La4InAgS8 (F-43m)

This crystal was modelled from Sc5AgS8 (F-43m) by replacing Sc by La, then replacing 20% of the La by In in an ordered pattern.

Method
We optimised the atoms and lattice with plane-wave r2SCAN in our DFT code, keeping the symmetry. For comparison we relaxed it with the hybrid HSE06 (our DFT code) and PBEsol (our DFT code).

Computing times, on virtual CPUs of a shared AMD EPYC server
Method | k-points | One run
r2SCAN (our DFT code) | 5×5×5 | 69 s on 1 CPU
PBEsol (our DFT code) | 5×5×5 | 48 s on 1 CPU
revTPSS (VASP) | 5×5×5 | not given
HSE06 (our DFT code) | 2×2×2 | 82 s on 1 CPU
One run is the wall time to compute the 14-atom cell from scratch, at fixed geometry with those k-points, plus any analysis of its bands, orbitals and charges, which differs between methods. Semilocal runs correct the energies, forces and stresses of HSE06 (our DFT code) for a coarse k-mesh, and a single run's time leaves them out.

The formation energy's elemental references include the S8 molecule. The HSE06 k-mesh is coarse, which can put its gap about 0.05 eV off.

Properties
Property | r2SCAN | HSE06 | PBEsol
Band gap (eV) | 1.05 | 1.63 | 0.56
Formation energy (eV/atom) | −1.849 | −1.781 | −1.567
Volume per atom (Å³) | 28.78 | 28.80 | 27.70
Bulk modulus (GPa) | n/a | n/a | 56
Harmonic-mean electron mass (m_e) | 0.296 | 0.305 | 0.213
Harmonic-mean hole mass (m_e) | 1.74 | n/a | 1.66

In r2SCAN the gap is nearly direct; the valence edge is mainly S p and Ag d; the conduction edge is mainly La d and In s.

Stability
At 0 K, r2SCAN finds no imaginary vibration at the zone centre. Its r2SCAN energy of mixing from La5AgS8 and In5AgS8 in the F-43m structure is +21 meV/atom.

Structure
data_La4InAgS8
_symmetry_space_group_name_H-M 'F-43m'
_symmetry_Int_Tables_number 216
_cell_length_a 11.724
_cell_length_b 11.724
_cell_length_c 11.724
_cell_angle_alpha 90
_cell_angle_beta 90
_cell_angle_gamma 90
loop_
_atom_site_label
_atom_site_fract_x
_atom_site_fract_y
_atom_site_fract_z
S1 0.1255 0.1255 0.3745
S2 0.1312 0.1312 0.8688
In1 0.25 0.25 0.25
La1 0.128 0.128 0.628
Ag1 0 0 0